Relaxed structures: TlSbF6

Biaxial strain was applied to TlSbF6 in the (001) plane. Positive strain is tensile. Indices refer to the conventional cell of the ordered crystal (C2/m). The atoms and the rest of the lattice relaxed, so that the only stress is the imposed one.

TlSbF6 (C2/m), -1% biaxial strain in the (001) plane, relaxed in PBEsol:
{"group": "C2/m", "cell": {"a": 8.267, "b": 6.923, "c": 5.908, "beta": 114.05}, "sites": [["F", "4i", 0.2303, 0.5, 0.4998], ["F", "8j", 0.078, 0.307, 0.7532], ["Sb", "2d", 0, 0.5, 0.5], ["Tl", "2a", 0, 0, 0]]}

TlSbF6 (C2/m), -0.5% biaxial strain in the (001) plane, relaxed in PBEsol:
{"group": "C2/m", "cell": {"a": 8.309, "b": 6.958, "c": 5.875, "beta": 113.98}, "sites": [["F", "4i", 0.2294, 0.5, 0.5007], ["F", "8j", 0.0769, 0.3078, 0.7542], ["Sb", "2d", 0, 0.5, 0.5], ["Tl", "2a", 0, 0, 0]]}

TlSbF6 (C2/m), +0.5% biaxial strain in the (001) plane, relaxed in PBEsol:
{"group": "C2/m", "cell": {"a": 8.392, "b": 7.028, "c": 5.814, "beta": 113.87}, "sites": [["F", "4i", 0.2278, 0.5, 0.5026], ["F", "8j", 0.0746, 0.3095, 0.7563], ["Sb", "2d", 0, 0.5, 0.5], ["Tl", "2a", 0, 0, 0]]}

TlSbF6 (C2/m), +1% biaxial strain in the (001) plane, relaxed in PBEsol:
{"group": "C2/m", "cell": {"a": 8.434, "b": 7.063, "c": 5.782, "beta": 113.82}, "sites": [["F", "4i", 0.2269, 0.5, 0.5034], ["F", "8j", 0.0736, 0.3102, 0.7573], ["Sb", "2d", 0, 0.5, 0.5], ["Tl", "2a", 0, 0, 0]]}

TlSbF6 (C2/m), +1% biaxial strain in the (001) plane, other dimensions held, relaxed in PBEsol:
{"group": "C2/m", "cell": {"a": 8.434, "b": 7.063, "c": 5.863, "beta": 114.22}, "sites": [["F", "4i", 0.2283, 0.5, 0.5084], ["F", "8j", 0.0725, 0.3103, 0.7547], ["Sb", "2d", 0, 0.5, 0.5], ["Tl", "2a", 0, 0, 0]]}
